Cubic Ni2MnSb from first principles

Ni2MnSb was derived from Ni2MnGa (Fm-3m) by replacing Ga by Sb, then rearranging the Mn and Sb atoms into a pattern of space group Pm-3m.

PBEsol: plane-wave DFT (Quantum ESPRESSO), gave the structure
PET-OMat-S: machine-learned potential, relaxed for itself
r2SCAN: meta-GGA DFT (VASP), at the PBEsol geometry

Computing times, on virtual CPUs of a shared Intel Xeon server
Method | k-points | One run
PBEsol (Quantum ESPRESSO) | 5×5×5 | 4.2 min on 8 CPUs
r2SCAN (VASP) | 5×5×5 | not given
PET-OMat-S | n/a | under 1 s on 1 CPU
One run is the wall time to compute the 16-atom cell from scratch, at fixed geometry with those k-points, plus any analysis of its bands, orbitals and charges, which differs between methods.

The formation energy's elemental references include antiferromagnetic fcc Mn. The density of states is a broadened average over interpolated bands, and can be 20% or more from the value at the Fermi level itself. Bulk Ni2MnSb (Pm-3m order) was computed with parallel spins. At its relaxed geometry under PBEsol, one antiparallel start ends within 15 meV per magnetic atom, so the true order is left open.

data_Ni2MnSb
_symmetry_space_group_name_H-M 'Pm-3m'
_symmetry_Int_Tables_number 221
_cell_length_a 6.045
_cell_length_b 6.045
_cell_length_c 6.045
_cell_angle_alpha 90
_cell_angle_beta 90
_cell_angle_gamma 90
loop_
_atom_site_label
_atom_site_fract_x
_atom_site_fract_y
_atom_site_fract_z
Mn1 0 0.5 0.5
Sb1 0 0 0
Ni1 0.2688 0.2688 0.2688
Sb2 0 0 0.5
Mn2 0.5 0.5 0.5

Property | Method and value
Formation energy (eV/atom) | PBEsol gives 0.024, PET-OMat-S gives −0.011
Spin moment per atom (μB) | PBEsol gives 1.06, r2SCAN gives 1.11
Volume per atom (Å³) | PBEsol gives 13.81, PET-OMat-S gives 14.37
Bulk modulus (GPa) | PET-OMat-S gives 121
Density of states within 0.4 eV of E_F (states/eV per atom) | PBEsol gives 0.58, r2SCAN gives 0.48

It has no band gap in PBEsol, and the states at the Fermi level are mainly Ni d and Mn d.

At 0 K, PET-OMat-S finds no imaginary vibration at the zone centre. In PBEsol another ordering, of space group Fm-3m, lies 122 meV/atom lower.